NaCr3F10 (Fdd2)

The starting structure is that of NaTi3F10 (Fdd2), with Ti replaced by Cr.

VASP relaxed the atoms and the lattice in PBE+U, with PBE PAW potentials (F, Na_pv, Cr_pv), a 520 eV cutoff, Gaussian smearing of 0.05 eV, U = 3.7 eV on Cr d and 4×4×4 k-points along the computed cell's own vectors. r2SCAN was run once at that geometry, with no U, from the same starting spins. Its potential for Cr has the 3p shell in the core. The spins are collinear and spin–orbit coupling is left out, so no moment has an orbital part. An atom's moment is the part within a sphere round it, so the atoms' moments needn't add up to the cell's. In a test, such moments on V to Ni lay typically 0.2 to 0.4 μB from measured ordered moments. In a test, a search of spin orders like the one below ended with antiparallel spins for three in four known antiferromagnets, and with parallel ones for seven in eight ferromagnets.

Computing times, on virtual CPUs of a shared Intel Xeon server
Method | k-points | Work | Runs | Total CPU time
PBE+U (VASP) | 4×4×4 | 1 cell of 28 atoms, relaxed | 6 | 8.5 h
r2SCAN (VASP) | 4×4×4 | 1 cell of 28 atoms, fixed geometry | 1 | 3.5 h
A total includes any relaxation, mostly from another method's geometry, and further runs for band edges, spin states, other properties or references, whose cells and meshes can differ.

The relaxed crystal lies within 0.1 Å of the higher symmetry Fddd. In a test of crystals so near a higher symmetry, about one in twenty had stopped over 1 meV per atom short of its minimum. The PBE+U formation energy is against the pure elements, each relaxed by the same method but with no U on Cr. It includes the fitted corrections of Wang et al. (2021) that the Materials Project uses: −0.462 eV for each F and −1.999 eV for each Cr. In a test on known compounds, such values lay typically 0.05 eV per atom from measured enthalpies, and over 0.18 in one case of ten. It doesn't show whether the crystal is stable against other compounds.

Property | Method and value
Net spin moment of the 28-atom cell | PBE+U gives 6.00 μB, r2SCAN gives 6.01 μB
Formation energy | PBE+U gives −3.046 eV/atom
Volume | PBE+U gives 13.78 Å³ per atom

In PBE+U the state given has antiparallel spins that don't cancel, and a gap at the computed k-points. Its spins started with sizes of 4 μB on Cr. The crystal was first relaxed from a start with parallel spins, and two other patterns of signs were then tried at that geometry. The lower lay 11 meV per atom of Cr below the first state, so it was relaxed in its turn and is the one given. The first had parallel spins, with a net moment of 18.00 μB for this cell. An order that wasn't tried may lie lower. The relaxation kept the symmetry of the atoms and their starting spins. Any distortions of under 0.02 Å were then averaged out.

The crystal is orthorhombic, Fdd2 (No. 43), with a = 13.007 Å, b = 15.826 Å, c = 7.498 Å. These and the sites are of the conventional cell, and the computed one has 28 atoms.

Element | Site | Position | Spin moment in PBE+U (μB) | Spin moment in r2SCAN (μB)
F | 16b | 0.2499, 0.1152, 0.2421 | 0.02 | 0.03
F | 16b | 0.0456, 0.2497, 0.2429 | 0.00 | 0.01
F | 16b | 0.1474, 0.2470, 0.5533 | 0.00 | 0.00
F | 16b | 0.2500, 0.1272, 0.7432 | 0.00 | 0.00
F | 16b | 0.1026, 0.0030, 0.6827 | 0.00 | 0.00
Na | 8a | 0, 0, 0.9936 | 0.00 | 0.00
Cr | 8a | 0, 0, 0.4931 | −2.89 | −2.84
Cr | 16b | 0, 0.2485, 0.4929 | 2.89 | 2.84